Relaxed structures: Ga4AlAsP4

Shear strain was applied to Ga4AlAsP4 between [100] and [010]. The strain is the decrease of the right angle between them, in hundredths of a radian. Indices refer to the conventional cell of the ordered crystal (Imm2). On the tetragonal axes of the simpler crystal in which Al and Ga aren't told apart, [010] is of the type <100> and [100] is of the type <100>. Only the atoms relaxed in the strained cells.

Ga4AlAsP4 (Imm2), relaxed in HSE06 (VASP):
{"group": "Imm2", "cell": {"a": 3.892, "b": 3.893, "c": 27.49}, "sites": [["Al", "2b", 0, 0.5, 0.3986], ["As", "2a", 0, 0, 0.0501], ["Ga", "2b", 0, 0.5, 0.2014], ["Ga", "2b", 0, 0.5, 0.6028], ["Ga", "2b", 0, 0.5, 0.7999], ["Ga", "2b", 0, 0.5, 0.9973], ["P", "2a", 0, 0, 0.2506], ["P", "2a", 0, 0, 0.4478], ["P", "2a", 0, 0, 0.6521], ["P", "2a", 0, 0, 0.8494]]}

Ga4AlAsP4 (Imm2), +2.25% shear strain between [100] and [010], relaxed in HSE06 (VASP):
{"group": "C2", "cell": {"a": 5.442, "b": 27.484, "c": 3.892, "beta": 134.35}, "sites": [["Al", "2a", 0, 0.3986, 0], ["As", "2b", 0, 0.5501, 0.5], ["Ga", "2a", 0, 0.2014, 0], ["Ga", "2a", 0, 0.6028, 0], ["Ga", "2a", 0, 0.7999, 0], ["Ga", "2a", 0, 0.9973, 0], ["P", "2b", 0, 0.1521, 0.5], ["P", "2b", 0, 0.3494, 0.5], ["P", "2b", 0, 0.7506, 0.5], ["P", "2b", 0, 0.9478, 0.5]]}

Ga4AlAsP4 (Imm2), +2.25% shear strain between [100] and [010], relaxed in PBEsol (VASP):
{"group": "C2", "cell": {"a": 5.431, "b": 27.383, "c": 3.884, "beta": 134.35}, "sites": [["Al", "2a", 0, 0.3985, 0], ["As", "2b", 0, 0.5502, 0.5], ["Ga", "2a", 0, 0.2014, 0], ["Ga", "2a", 0, 0.6031, 0], ["Ga", "2a", 0, 0.7997, 0], ["Ga", "2a", 0, 0.9973, 0], ["P", "2b", 0, 0.1522, 0.5], ["P", "2b", 0, 0.349, 0.5], ["P", "2b", 0, 0.7505, 0.5], ["P", "2b", 0, 0.948, 0.5]]}

Ga4AlAsP4 (Imm2), +2.25% shear strain between [100] and [010], relaxed in r2SCAN (VASP):
{"group": "C2", "cell": {"a": 5.44, "b": 27.44, "c": 3.89, "beta": 134.35}, "sites": [["Al", "2a", 0, 0.3985, 0], ["As", "2b", 0, 0.5501, 0.5], ["Ga", "2a", 0, 0.2014, 0], ["Ga", "2a", 0, 0.6029, 0], ["Ga", "2a", 0, 0.7998, 0], ["Ga", "2a", 0, 0.9973, 0], ["P", "2b", 0, 0.1521, 0.5], ["P", "2b", 0, 0.3493, 0.5], ["P", "2b", 0, 0.7506, 0.5], ["P", "2b", 0, 0.9478, 0.5]]}

Ga4AlAsP4 (Imm2), +4.5% shear strain between [100] and [010], relaxed in HSE06 (VASP):
{"group": "C2", "cell": {"a": 5.38, "b": 27.484, "c": 3.892, "beta": 133.71}, "sites": [["Al", "2a", 0, 0.3986, 0], ["As", "2b", 0, 0.5501, 0.5], ["Ga", "2a", 0, 0.2014, 0], ["Ga", "2a", 0, 0.6029, 0], ["Ga", "2a", 0, 0.7999, 0], ["Ga", "2a", 0, 0.9973, 0], ["P", "2b", 0, 0.1521, 0.5], ["P", "2b", 0, 0.3494, 0.5], ["P", "2b", 0, 0.7506, 0.5], ["P", "2b", 0, 0.9478, 0.5]]}

Ga4AlAsP4 (Imm2), +4.5% shear strain between [100] and [010], relaxed in PBEsol (VASP):
{"group": "C2", "cell": {"a": 5.369, "b": 27.383, "c": 3.885, "beta": 133.71}, "sites": [["Al", "2a", 0, 0.3985, 0], ["As", "2b", 0, 0.5502, 0.5], ["Ga", "2a", 0, 0.2014, 0], ["Ga", "2a", 0, 0.6031, 0], ["Ga", "2a", 0, 0.7997, 0], ["Ga", "2a", 0, 0.9973, 0], ["P", "2b", 0, 0.1522, 0.5], ["P", "2b", 0, 0.349, 0.5], ["P", "2b", 0, 0.7505, 0.5], ["P", "2b", 0, 0.948, 0.5]]}

Ga4AlAsP4 (Imm2), +4.5% shear strain between [100] and [010], relaxed in r2SCAN (VASP):
{"group": "C2", "cell": {"a": 5.378, "b": 27.44, "c": 3.891, "beta": 133.71}, "sites": [["Al", "2a", 0, 0.3985, 0], ["As", "2b", 0, 0.5501, 0.5], ["Ga", "2a", 0, 0.2014, 0], ["Ga", "2a", 0, 0.6029, 0], ["Ga", "2a", 0, 0.7998, 0], ["Ga", "2a", 0, 0.9973, 0], ["P", "2b", 0, 0.1521, 0.5], ["P", "2b", 0, 0.3493, 0.5], ["P", "2b", 0, 0.7506, 0.5], ["P", "2b", 0, 0.9478, 0.5]]}

Ga4AlAsP4 (Imm2), +6.75% shear strain between [100] and [010], relaxed in HSE06 (VASP):
{"group": "C2", "cell": {"a": 5.318, "b": 27.484, "c": 3.894, "beta": 133.06}, "sites": [["Al", "2a", 0, 0.3986, 0], ["As", "2b", 0, 0.5501, 0.5], ["Ga", "2a", 0, 0.2014, 0], ["Ga", "2a", 0, 0.6028, 0], ["Ga", "2a", 0, 0.7999, 0], ["Ga", "2a", 0, 0.9973, 0], ["P", "2b", 0, 0.1521, 0.5], ["P", "2b", 0, 0.3494, 0.5], ["P", "2b", 0, 0.7506, 0.5], ["P", "2b", 0, 0.9478, 0.5]]}

Ga4AlAsP4 (Imm2), +6.75% shear strain between [100] and [010], relaxed in PBEsol (VASP):
{"group": "C2", "cell": {"a": 5.307, "b": 27.383, "c": 3.886, "beta": 133.06}, "sites": [["Al", "2a", 0, 0.3985, 0], ["As", "2b", 0, 0.5502, 0.5], ["Ga", "2a", 0, 0.2014, 0], ["Ga", "2a", 0, 0.6031, 0], ["Ga", "2a", 0, 0.7997, 0], ["Ga", "2a", 0, 0.9973, 0], ["P", "2b", 0, 0.1522, 0.5], ["P", "2b", 0, 0.349, 0.5], ["P", "2b", 0, 0.7505, 0.5], ["P", "2b", 0, 0.948, 0.5]]}

Ga4AlAsP4 (Imm2), +6.75% shear strain between [100] and [010], relaxed in r2SCAN (VASP):
{"group": "C2", "cell": {"a": 5.316, "b": 27.44, "c": 3.892, "beta": 133.06}, "sites": [["Al", "2a", 0, 0.3985, 0], ["As", "2b", 0, 0.5501, 0.5], ["Ga", "2a", 0, 0.2014, 0], ["Ga", "2a", 0, 0.6029, 0], ["Ga", "2a", 0, 0.7998, 0], ["Ga", "2a", 0, 0.9973, 0], ["P", "2b", 0, 0.1521, 0.5], ["P", "2b", 0, 0.3493, 0.5], ["P", "2b", 0, 0.7506, 0.5], ["P", "2b", 0, 0.9478, 0.5]]}
